Relaxed structures: SnBiSbTe4

One point defect at a time was put into SnBiSbTe4: Te vacancy (next to 3 Bi); Te-on-Bi antisite; Te interstitial. The perfect cell has 28 atoms. Its lattice was held, and the atoms relaxed.

A neutral Te vacancy (next to 3 Bi) in SnBiSbTe4 (R3m), 28-atom cell, relaxed in rev-vdW-DF2 (VASP):
{"group": "R3m", "cell": {"a": 8.808, "c": 41.73}, "sites": [["Bi", "3a", 0, 0, 0.9281], ["Bi", "9b", 0.1776, 0.3551, 0.2604], ["Sb", "3a", 0, 0, 0.0722], ["Sb", "9b", 0.1678, 0.3355, 0.4067], ["Sn", "3a", 0, 0, 0.4986], ["Sn", "9b", 0.1693, 0.3386, 0.8323], ["Te", "3a", 0, 0, 0.2145], ["Te", "3a", 0, 0, 0.3676], ["Te", "3a", 0, 0, 0.7884], ["Te", "9b", 0.0018, 0.5009, 0.7875], ["Te", "9b", 0.0034, 0.5017, 0.3666], ["Te", "9b", 0.167, 0.334, 0.544], ["Te", "9b", 0.1685, 0.3371, 0.9675]]}

A neutral Te-on-Bi antisite in SnBiSbTe4 (R3m), 28-atom cell, relaxed in rev-vdW-DF2 (VASP):
{"group": "R3m", "cell": {"a": 8.808, "c": 41.73}, "sites": [["Bi", "9b", 0.1672, 0.3344, 0.7599], ["Sb", "3a", 0, 0, 0.5746], ["Sb", "9b", 0.0001, 0.5, 0.573], ["Sn", "3a", 0, 0, 0.0003], ["Sn", "9b", 0.167, 0.3341, 0.3318], ["Te", "3a", 0, 0, 0.1353], ["Te", "3a", 0, 0, 0.2866], ["Te", "3a", 0, 0, 0.4276], ["Te", "3a", 0, 0, 0.7108], ["Te", "3a", 0, 0, 0.8643], ["Te", "9b", 0.0004, 0.5002, 0.8675], ["Te", "9b", 0.0007, 0.5003, 0.1354], ["Te", "9b", 0.1674, 0.3349, 0.621], ["Te", "9b", 0.1679, 0.3358, 0.045]]}

A neutral Te interstitial in SnBiSbTe4 (R3m), 28-atom cell, relaxed in rev-vdW-DF2 (VASP):
29
Lattice="8.8082 0 0 4.4041 -7.6281 0 -4.4041 2.5427 -13.91" pbc="T T T"
Sn 0.04 2.469 -13.848
Te 4.626 0.065 -12.261
Te 2.261 -3.854 -12.086
Te 6.718 -3.812 -12.145
Te 0.115 -0.089 -12.108
Sb 4.561 -2.443 -10.383
Sb 2.549 1.327 -10.336
Sb 0.145 -2.605 -10.167
Sb -1.995 1.109 -10.185
Te 2.344 -1.174 -8.655
Te 6.645 -1.35 -8.604
Te 8.954 -5.144 -8.513
Te 0.384 1.316 -8.369
Te 3.834 -3.729 -7.958
Te 4.488 -0.062 -5.708
Te 6.671 -3.849 -5.633
Te 0.019 -0.229 -5.457
Te 2.041 -3.878 -5.371
Bi 6.702 -6.428 -3.982
Bi 4.432 -2.599 -3.94
Bi 11.032 -6.511 -3.824
Bi 8.724 -2.664 -3.657
Te 4.523 -5.107 -1.95
Te 2.276 -1.302 -1.882
Te 8.855 -5.235 -1.802
Te 6.57 -1.312 -1.76
Sn 2.37 -3.835 -0.135
Sn 0.102 0.007 -0.129
Sn 6.722 -3.921 -0.008
